Sc2TaNbO8 (P2)

This crystal was derived from YTaO4 (P-4m2; itself made from HfO2 by substitution) by replacing Y by Sc, then relaxing it anew from a structure of space group P2/c, then replacing 50% of the Ta by Nb in an ordered pattern.

Method
Structure relaxed by PBEsol in the program VASP. Also run on that structure: the hybrid HSEsol (VASP) and r2SCAN (VASP). Relaxed separately: the machine-learned potential MACE-MPA-0.

Computing times, on virtual CPUs of a shared server
Method | k-points | One run
PBEsol (VASP) | 6×5×5 | 5.3 min on 1 CPU
r2SCAN (VASP) | 6×5×5 | 7.6 min on 2 CPUs
HSEsol (VASP) | 3×3×3 | 10 min on 6 CPUs
MACE-MPA-0 | n/a | under 1 s on 1 CPU
One run is the wall time to compute the 12-atom cell from scratch, at fixed geometry with those k-points, plus any analysis of its bands, orbitals and charges, which differs between methods.

Structure
Monoclinic, P2 (No. 3), with a = 4.808 Å, b = 5.673 Å, c = 5.091 Å, β = 91.3°
O 2e (0.235, 0.116, 0.344), 2e (0.765, 0.887, 0.157), 2e (0.281, 0.607, 0.314), 2e (0.717, 0.394, 0.186)
Sc 1b (0, 0.819, 1/2), 1a (0, 0.178, 0)
Nb 1d (1/2, 0.318, 1/2)
Ta 1c (1/2, 0.678, 0)

Sc has 6 O at 2.06 to 2.19 Å; Ta has 6 O at 1.90 to 2.13 Å; Nb has 6 O at 1.88 to 2.15 Å.

Stability
At 0 K, MACE-MPA-0 finds no imaginary vibration in a supercell of 48 atoms.

Properties
Property | Method and value
Band gap (eV) | PBEsol gives 3.69, HSEsol gives 5.22, r2SCAN gives 4.18
Formation energy (eV/atom) | PBEsol gives −3.242, MACE-MPA-0 gives −3.279
Volume per atom (Å³) | PBEsol gives 11.57, MACE-MPA-0 gives 12.02
Bulk modulus (GPa) | MACE-MPA-0 gives 162
Harmonic-mean electron mass (m_e) | PBEsol gives 1.918

In PBEsol the gap is direct in this ordered cell; the valence edge is mainly O p.